Crystal record: Mo2S2SeTe (C2/m)

The starting structure is that of MoSe2 (P6_3/mmc), with 1/2 of the Se replaced by S and 1/4 of the Se replaced by Te in one ordered arrangement.

The geometry is from HSE06+D3 (VASP, 450 eV cutoff) under symmetry constraints. Single-point runs followed with TASK (VASP). Values from r2SCAN+D3(BJ) (our DFT code) and the machine-learned potential MACE-MPA-0+D3(BJ) follow a separate relaxation.

Computing times, on virtual CPUs of a shared AMD EPYC server
Method | k-points | One run
HSE06+D3 (VASP) | 4×2×4 | not given
r2SCAN+D3(BJ) (our DFT code) | 8×5×8 | 96 s on 2 CPUs
TASK (VASP) | 8×5×8 | not given
r2SCAN+rVV10 (our DFT code) | 8×5×8 | 50 s on 2 CPUs
MACE-MPA-0+D3(BJ) | n/a | under 1 s on 1 CPU
One run is the wall time to compute the 12-atom cell from scratch, at fixed geometry with those k-points, plus any analysis of its bands, orbitals and charges, which differs between methods. Semilocal runs correct the energies, forces and stresses of HSE06+D3 (VASP) for a coarse k-mesh, and a single run's time leaves them out.

Spin-orbit coupling is left out of the properties listed below, though the crystal holds Te. The formation energy's elemental references include the S8 molecule. HSE06+D3 (VASP): In tests on layered crystals, this functional mostly had a layer's own lattice within 1%, but put the layers 2 to 3% too far apart. TASK is a meta-GGA for band gaps, whose exchange depends strongly on the kinetic energy density, with LDA correlation. The HSE06+D3 k-mesh is coarse, which can put its gap about 0.1 eV off.

Property | Method and value
Band gap (eV) | HSE06+D3 gives 1.29, r2SCAN+D3(BJ) gives 0.79, TASK gives 1.11
Formation energy (eV/atom) | r2SCAN+D3(BJ) gives −0.780, MACE-MPA-0+D3(BJ) gives −0.703
Volume per atom (Å³) | HSE06+D3 gives 20.25, r2SCAN+D3(BJ) gives 20.66, MACE-MPA-0+D3(BJ) gives 20.27
Bulk modulus (GPa) | MACE-MPA-0+D3(BJ) gives 55
Harmonic-mean hole mass (m_e) | r2SCAN+D3(BJ) gives 1.08, TASK gives 1.10
Shear modulus (GPa) | MACE-MPA-0+D3(BJ) gives 31

In HSE06+D3 the gap is indirect; the valence edge is mainly Mo d.

At 0 K, rVV10 in our DFT code finds no imaginary vibration at the zone centre.

Monoclinic, C2/m (No. 12), with a = 27.069 Å, b = 3.251 Å, c = 5.589 Å, β = 98.8°
S 4i (0.1748, 0, 0.812), 4i (0.5646, 0, 0.229)
Se 4i (0.0558, 0, 0.724)
Mo 4i (0.3808, 0, 0.067), 4i (0.1194, 0, 0.440)
Te 4i (0.3089, 0, 0.678)